Relaxed structures: BaTiO3

Biaxial strain was applied to BaTiO3 in the (110) plane. Positive strain is tensile. The atoms and the rest of the lattice relaxed, so that the only stress is the imposed one.

BaTiO3 (P4mm), -0.8% biaxial strain in the (110) plane, relaxed in r2SCAN (VASP) (doubtful):
{"group": "Cmm2", "cell": {"a": 5.586, "b": 5.654, "c": 4.05}, "sites": [["Ba", "2a", 0, 0, 0.0469], ["O", "2b", 0, 0.5, 0.0199], ["O", "4c", 0.25, 0.25, 0.5309], ["Ti", "2b", 0, 0.5, 0.5616]]}

BaTiO3 (P4mm), -0.8% biaxial strain in the (110) plane, relaxed in LDA (ABINIT):
{"group": "Cmm2", "cell": {"a": 5.513, "b": 5.582, "c": 3.947}, "sites": [["Ba", "2a", 0, 0, 0.0434], ["O", "2b", 0, 0.5, 0.0277], ["O", "4c", 0.25, 0.25, 0.5326], ["Ti", "2b", 0, 0.5, 0.5538]]}

BaTiO3 (P4mm), -0.8% biaxial strain in the (110) plane, relaxed in PBE (Quantum ESPRESSO):
{"group": "Cmm2", "cell": {"a": 5.592, "b": 5.659, "c": 4.171}, "sites": [["Ba", "2a", 0, 0, 0.0544], ["O", "2b", 0, 0.5, 0.0084], ["O", "4c", 0.25, 0.25, 0.5274], ["Ti", "2b", 0, 0.5, 0.5726]]}

BaTiO3 (P4mm), +0.8% biaxial strain in the (110) plane, relaxed in r2SCAN (VASP) (doubtful):
{"group": "Cmm2", "cell": {"a": 5.609, "b": 5.676, "c": 4.115}, "sites": [["Ba", "2a", 0, 0, 0.9495], ["O", "2b", 0, 0.5, 0.9865], ["O", "4c", 0.25, 0.25, 0.4706], ["Ti", "2b", 0, 0.5, 0.4326]]}

BaTiO3 (P4mm), +0.8% biaxial strain in the (110) plane, relaxed in LDA (ABINIT):
{"group": "Cmm2", "cell": {"a": 5.533, "b": 5.602, "c": 4.011}, "sites": [["Ba", "2a", 0, 0, 0.9528], ["O", "2b", 0, 0.5, 0.9792], ["O", "4c", 0.25, 0.25, 0.4695], ["Ti", "2b", 0, 0.5, 0.4386]]}

BaTiO3 (P4mm), +0.8% biaxial strain in the (110) plane, relaxed in PBE (Quantum ESPRESSO):
{"group": "Cmm2", "cell": {"a": 5.616, "b": 5.682, "c": 4.238}, "sites": [["Ba", "2a", 0, 0, 0.9411], ["O", "2b", 0, 0.5, 0.9976], ["O", "4c", 0.25, 0.25, 0.4738], ["Ti", "2b", 0, 0.5, 0.4235]]}

BaTiO3 (P4mm), +1.6% biaxial strain in the (110) plane, relaxed in r2SCAN (VASP) (doubtful):
{"group": "Cmm2", "cell": {"a": 5.588, "b": 5.721, "c": 4.148}, "sites": [["Ba", "2a", 0, 0, 0.9475], ["O", "2b", 0, 0.5, 0.9896], ["O", "4c", 0.25, 0.25, 0.4712], ["Ti", "2b", 0, 0.5, 0.4302]]}

BaTiO3 (P4mm), +1.6% biaxial strain in the (110) plane, relaxed in LDA (ABINIT):
{"group": "Cmm2", "cell": {"a": 5.51, "b": 5.646, "c": 4.043}, "sites": [["Ba", "2a", 0, 0, 0.9509], ["O", "2b", 0, 0.5, 0.9825], ["O", "4c", 0.25, 0.25, 0.4703], ["Ti", "2b", 0, 0.5, 0.4357]]}

BaTiO3 (P4mm), +1.6% biaxial strain in the (110) plane, relaxed in PBE (Quantum ESPRESSO):
{"group": "Cmm2", "cell": {"a": 5.596, "b": 5.727, "c": 4.272}, "sites": [["Ba", "2a", 0, 0, 0.9385], ["O", "2b", 0, 0.5, 0.0006], ["O", "4c", 0.25, 0.25, 0.4745], ["Ti", "2b", 0, 0.5, 0.4218]]}

BaTiO3 (P4mm), +1.6% biaxial strain in the (110) plane, other dimensions held, relaxed in r2SCAN (VASP) (doubtful):
{"group": "Cmm2", "cell": {"a": 5.631, "b": 5.721, "c": 4.148}, "sites": [["Ba", "2a", 0, 0, 0.9473], ["O", "2b", 0, 0.5, 0.9901], ["O", "4c", 0.25, 0.25, 0.4712], ["Ti", "2b", 0, 0.5, 0.4299]]}

BaTiO3 (P4mm), +1.6% biaxial strain in the (110) plane, other dimensions held, relaxed in LDA (ABINIT):
{"group": "Cmm2", "cell": {"a": 5.558, "b": 5.646, "c": 4.043}, "sites": [["Ba", "2a", 0, 0, 0.9508], ["O", "2b", 0, 0.5, 0.983], ["O", "4c", 0.25, 0.25, 0.4703], ["Ti", "2b", 0, 0.5, 0.4355]]}

BaTiO3 (P4mm), +1.6% biaxial strain in the (110) plane, other dimensions held, relaxed in PBE (Quantum ESPRESSO):
{"group": "Cmm2", "cell": {"a": 5.637, "b": 5.727, "c": 4.272}, "sites": [["Ba", "2a", 0, 0, 0.9384], ["O", "2b", 0, 0.5, 0.001], ["O", "4c", 0.25, 0.25, 0.4743], ["Ti", "2b", 0, 0.5, 0.4218]]}
